Relaxed structures: BaCo2As2

Films of BaCo2As2 with (101) faces were cut to different thicknesses. Each has the bulk's composition, and bare surfaces. Indices refer to the conventional cell of the ordered crystal (I4/mmm). The in-plane lattice was held at the bulk's, and all atoms relaxed.

The (101) surface of BaCo2As2 (I4/mmm), 3.7 Å film, spin-polarized, relaxed in PBEsol (GPAW):
5
Lattice="3.8781 0 0 -1.939 6.5976 0 0 0 15.5825" pbc="T T F"
As 1.939 1.173 6.424
Co 0 2.114 7.103
Ba 1.939 5.445 7.791
Co 1.939 2.178 8.479
As 0 3.119 9.158

The (101) surface of BaCo2As2 (I4/mmm), 7.4 Å film, spin-polarized, relaxed in PBEsol (GPAW):
10
Lattice="3.8781 0 0 -1.939 6.5976 0 0 0 19.2963" pbc="T T F"
As 1.939 1.896 6.532
Co 0 2.667 7.31
Ba 1.939 5.504 7.354
Co 1.939 2.053 8.88
As 0 3.174 9.477
As 0 6.562 9.819
Co 0 1.086 10.417
Ba 1.939 4.232 11.943
Co 1.939 0.471 11.987
As 0 1.242 12.764

The (101) surface of BaCo2As2 (I4/mmm), 11.1 Å film, relaxed in PBEsol (GPAW):
15
Lattice="3.8781 0 0 -1.939 6.5976 0 0 0 23.0102" pbc="T T F"
As 1.939 1.383 6.483
Co 0 2.248 7.15
Ba 1.939 5.529 7.528
Co 1.939 1.891 8.809
As 0 3.093 9.189
As 1.939 0.077 10.178
Co 0 1.275 10.61
Ba 1.939 4.292 11.505
Co 1.939 0.711 12.4
As 0 1.908 12.832
As 0 5.49 13.821
Co 0 0.095 14.201
Ba 1.939 3.054 15.482
Co 0 6.335 15.86
As 0 0.602 16.527
